Relaxed structures: PtPdSi2

Biaxial strain was applied to PtPdSi2 in the (100) plane. Positive strain is tensile. Indices refer to the conventional cell of the ordered crystal (P21/m). The atoms and the rest of the lattice relaxed, so that the only stress is the imposed one.

PtPdSi2 (P21/m), relaxed in r2SCAN (VASP):
{"group": "P2_1/m", "cell": {"a": 5.58, "b": 3.56, "c": 6.024, "beta": 90.19}, "sites": [["Pd", "2e", 0.0012, 0.25, 0.8096], ["Pt", "2e", 0.4994, 0.75, 0.3046], ["Si", "2e", 0.1804, 0.75, 0.578], ["Si", "2e", 0.3243, 0.25, 0.0798]]}

PtPdSi2 (P21/m), relaxed in optB88-vdW (CP2K):
{"group": "P2_1/m", "cell": {"a": 5.682, "b": 3.604, "c": 6.058, "beta": 90.18}, "sites": [["Pd", "2e", 0.0024, 0.25, 0.8084], ["Pt", "2e", 0.4979, 0.75, 0.3034], ["Si", "2e", 0.1859, 0.75, 0.5819], ["Si", "2e", 0.3197, 0.25, 0.0828]]}

PtPdSi2 (P21/m), -1% biaxial strain in the (100) plane, relaxed in r2SCAN (VASP):
{"group": "P2_1/m", "cell": {"a": 5.632, "b": 3.525, "c": 5.964, "beta": 90.18}, "sites": [["Pd", "2e", 0.0004, 0.25, 0.8096], ["Pt", "2e", 0.5, 0.75, 0.3049], ["Si", "2e", 0.1804, 0.75, 0.5779], ["Si", "2e", 0.3242, 0.25, 0.0789]]}

PtPdSi2 (P21/m), -1% biaxial strain in the (100) plane, relaxed in PBEsol (VASP):
{"group": "P2_1/m", "cell": {"a": 5.602, "b": 3.515, "c": 5.924, "beta": 90.13}, "sites": [["Pd", "2e", 0.0034, 0.75, 0.1887], ["Pt", "2e", 0.497, 0.25, 0.6933], ["Si", "2e", 0.1793, 0.75, 0.5799], ["Si", "2e", 0.3233, 0.25, 0.0802]]}

PtPdSi2 (P21/m), -1% biaxial strain in the (100) plane, relaxed in optB88-vdW (CP2K):
{"group": "P2_1/m", "cell": {"a": 5.742, "b": 3.568, "c": 5.997, "beta": 90.16}, "sites": [["Pd", "2e", 0.0014, 0.25, 0.8082], ["Pt", "2e", 0.4986, 0.75, 0.3035], ["Si", "2e", 0.186, 0.75, 0.5816], ["Si", "2e", 0.3196, 0.25, 0.0816]]}

PtPdSi2 (P21/m), -2% biaxial strain in the (100) plane, relaxed in r2SCAN (VASP):
{"group": "P2_1/m", "cell": {"a": 5.696, "b": 3.489, "c": 5.904, "beta": 90.19}, "sites": [["Pd", "2e", 0.0004, 0.75, 0.1905], ["Pt", "2e", 0.4996, 0.25, 0.695], ["Si", "2e", 0.1809, 0.75, 0.5779], ["Si", "2e", 0.3237, 0.25, 0.078]]}

PtPdSi2 (P21/m), -2% biaxial strain in the (100) plane, relaxed in PBEsol (VASP):
{"group": "P2_1/m", "cell": {"a": 5.665, "b": 3.48, "c": 5.865, "beta": 90.15}, "sites": [["Pd", "2e", 0.0043, 0.75, 0.1889], ["Pt", "2e", 0.4965, 0.25, 0.6932], ["Si", "2e", 0.18, 0.75, 0.5798], ["Si", "2e", 0.3227, 0.25, 0.0793]]}

PtPdSi2 (P21/m), -2% biaxial strain in the (100) plane, relaxed in optB88-vdW (CP2K):
{"group": "P2_1/m", "cell": {"a": 5.806, "b": 3.531, "c": 5.937, "beta": 90.16}, "sites": [["Pd", "2e", 0.0006, 0.25, 0.8079], ["Pt", "2e", 0.4991, 0.75, 0.3035], ["Si", "2e", 0.1863, 0.75, 0.5813], ["Si", "2e", 0.3193, 0.25, 0.0806]]}

PtPdSi2 (P21/m), -3% biaxial strain in the (100) plane, relaxed in r2SCAN (VASP):
{"group": "P2_1/m", "cell": {"a": 5.767, "b": 3.454, "c": 5.844, "beta": 90.18}, "sites": [["Pd", "2e", 0.0007, 0.75, 0.1909], ["Pt", "2e", 0.4994, 0.25, 0.6951], ["Si", "2e", 0.1815, 0.75, 0.5776], ["Si", "2e", 0.323, 0.25, 0.0772]]}

PtPdSi2 (P21/m), -3% biaxial strain in the (100) plane, relaxed in PBEsol (VASP):
{"group": "P2_1/m", "cell": {"a": 5.738, "b": 3.444, "c": 5.805, "beta": 90.15}, "sites": [["Pd", "2e", 0.0049, 0.75, 0.1892], ["Pt", "2e", 0.4961, 0.25, 0.6934], ["Si", "2e", 0.1808, 0.75, 0.5795], ["Si", "2e", 0.3218, 0.25, 0.0784]]}

PtPdSi2 (P21/m), -3% biaxial strain in the (100) plane, relaxed in optB88-vdW (CP2K):
{"group": "P2_1/m", "cell": {"a": 5.876, "b": 3.495, "c": 5.878, "beta": 90.14}, "sites": [["Pd", "2e", 0.1925, 0.25, 0.9998], ["Pt", "2e", 0.3035, 0.25, 0.4996], ["Si", "2e", 0.0796, 0.75, 0.3189], ["Si", "2e", 0.4191, 0.75, 0.8131]]}

PtPdSi2 (P21/m), -3% biaxial strain in the (100) plane, other dimensions held, relaxed in r2SCAN (VASP):
{"group": "P2_1/m", "cell": {"a": 5.579, "b": 3.454, "c": 5.844, "beta": 90.18}, "sites": [["Pd", "2e", 0.0041, 0.75, 0.1885], ["Pt", "2e", 0.4963, 0.25, 0.6931], ["Si", "2e", 0.177, 0.75, 0.5779], ["Si", "2e", 0.3252, 0.25, 0.0783]]}

PtPdSi2 (P21/m), -3% biaxial strain in the (100) plane, other dimensions held, relaxed in PBEsol (VASP):
{"group": "P2_1/m", "cell": {"a": 5.545, "b": 3.444, "c": 5.805, "beta": 90.14}, "sites": [["Pd", "2e", 0.0073, 0.75, 0.1869], ["Pt", "2e", 0.4936, 0.25, 0.6914], ["Si", "2e", 0.1759, 0.75, 0.5798], ["Si", "2e", 0.3245, 0.25, 0.0795]]}

PtPdSi2 (P21/m), -3% biaxial strain in the (100) plane, other dimensions held, relaxed in optB88-vdW (CP2K):
{"group": "P2_1/m", "cell": {"a": 5.682, "b": 3.495, "c": 5.876, "beta": 90.17}, "sites": [["Pd", "2e", 0.0035, 0.75, 0.1899], ["Pt", "2e", 0.4973, 0.25, 0.6946], ["Si", "2e", 0.1819, 0.75, 0.5811], ["Si", "2e", 0.3211, 0.25, 0.0807]]}
